Relaxed structures: SnWSSe3

In SnWSSe3, every Sn atom was replaced by Ge or Pb. Each began in the structure of SnWSSe3, and the atoms and the lattice relaxed within its symmetry.

GeWSSe3 (Pm), unstable to distortion according to a learned potential, relaxed in rVV10:
{"group": "Pm", "cell": {"a": 5.859, "b": 3.56, "c": 6.731, "beta": 91.88}, "sites": [["Ge", "1a", 0.0431, 0, 0.9958], ["S", "1b", 0.7554, 0.5, 0.1962], ["Se", "1a", 0.2482, 0, 0.3514], ["Se", "1a", 0.7348, 0, 0.6652], ["Se", "1b", 0.2591, 0.5, 0.8106], ["W", "1b", 0.9593, 0.5, 0.4808]]}

PbWSSe3 (Pm), unstable to distortion according to a learned potential, relaxed in rVV10:
{"group": "Pm", "cell": {"a": 5.809, "b": 3.59, "c": 7.434, "beta": 94.0}, "sites": [["Pb", "1a", 0.0309, 0, 0.9957], ["S", "1b", 0.7299, 0.5, 0.2305], ["Se", "1a", 0.2519, 0, 0.3719], ["Se", "1a", 0.7397, 0, 0.6437], ["Se", "1b", 0.2815, 0.5, 0.779], ["W", "1b", 0.9661, 0.5, 0.4792]]}

GeWSSe3 (Pm), held on the lattice of SnWSSe3, relaxed in r2SCAN+rVV10:
{"group": "Pm", "cell": {"a": 5.887, "b": 3.578, "c": 6.773, "beta": 91.93}, "sites": [["Ge", "1a", 0.0399, 0, 0.9961], ["S", "1b", 0.7683, 0.5, 0.196], ["Se", "1a", 0.2382, 0, 0.3504], ["Se", "1a", 0.7473, 0, 0.6627], ["Se", "1b", 0.246, 0.5, 0.815], ["W", "1b", 0.9603, 0.5, 0.4799]]}

GeWSSe3 (Pm), held on the lattice of SnWSSe3, relaxed in rVV10:
{"group": "Pm", "cell": {"a": 5.851, "b": 3.647, "c": 6.991, "beta": 92.4}, "sites": [["Ge", "1a", 0.0484, 0, 0.9904], ["S", "1b", 0.7503, 0.5, 0.2068], ["Se", "1a", 0.2423, 0, 0.3553], ["Se", "1a", 0.7424, 0, 0.6584], ["Se", "1b", 0.2587, 0.5, 0.8124], ["W", "1b", 0.9579, 0.5, 0.4769]]}
